Ni5PdSi3 (Amm2)

Ni5PdSi3 was modelled from Pd2Si (P-62m) by replacing 83.3% of the Pd by Ni in an ordered pattern.

The geometry is from r2SCAN (500 eV cutoff) under symmetry constraints. Values from the hybrid HSEsol, PBEsol and the machine-learned potential MACE-MPA-0 follow a separate relaxation.

Computing times, on virtual CPUs of a shared AMD EPYC server
Method | k-points | One run
r2SCAN | 6×6×9 | 83 s on 1 CPU
PBEsol | 6×6×9 | 46 s on 1 CPU
HSEsol | 6×6×9 | 72 s on 6 CPUs
MACE-MPA-0 | n/a | under 1 s on 1 CPU
One run is the wall time to compute the 9-atom cell from scratch, at fixed geometry with those k-points, plus any analysis of its bands, orbitals and charges, which differs between methods.

r2SCAN: This metal's shear constants change too much with the k-mesh or smearing to give. The properties listed below are for a state with no moment on Ni. HSEsol tends to make a metal's bands too wide and its moments too large, so a GGA is often nearer to measurement. HSEsol is HSE06's screened hybrid on PBEsol in place of PBE. The density of states is a broadened average over interpolated bands, and can be 20% or more from the value at the Fermi level itself.

Orthorhombic, Amm2 (No. 38), with a = 2.903 Å, b = 11.018 Å, c = 6.419 Å
Si 2a (0, 0, 0.985), 4e (1/2, 0.3300, 0.008)
Ni 4d (0, 0.1964, 0.183), 2a (0, 0, 0.630), 4e (1/2, 0.3583, 0.361)
Pd 2b (1/2, 0, 0.282)

At 0 K, PBEsol finds no imaginary vibration at the zone centre.

Property | r2SCAN | HSEsol | PBEsol | MACE-MPA-0
Formation energy (eV/atom) | −0.501 | n/a | −0.595 | −0.531
Volume per atom (Å³) | 11.41 | 11.15 | 11.32 | 11.62
Bulk modulus (GPa) | 183 | n/a | 185 | 186
Density of states within 0.4 eV of E_F (states/eV per atom) | 0.33 | 0.18 | 0.38 | n/a

It has no band gap in r2SCAN, and the states at the Fermi level are mainly Ni d and Si p. It has none in HSEsol either.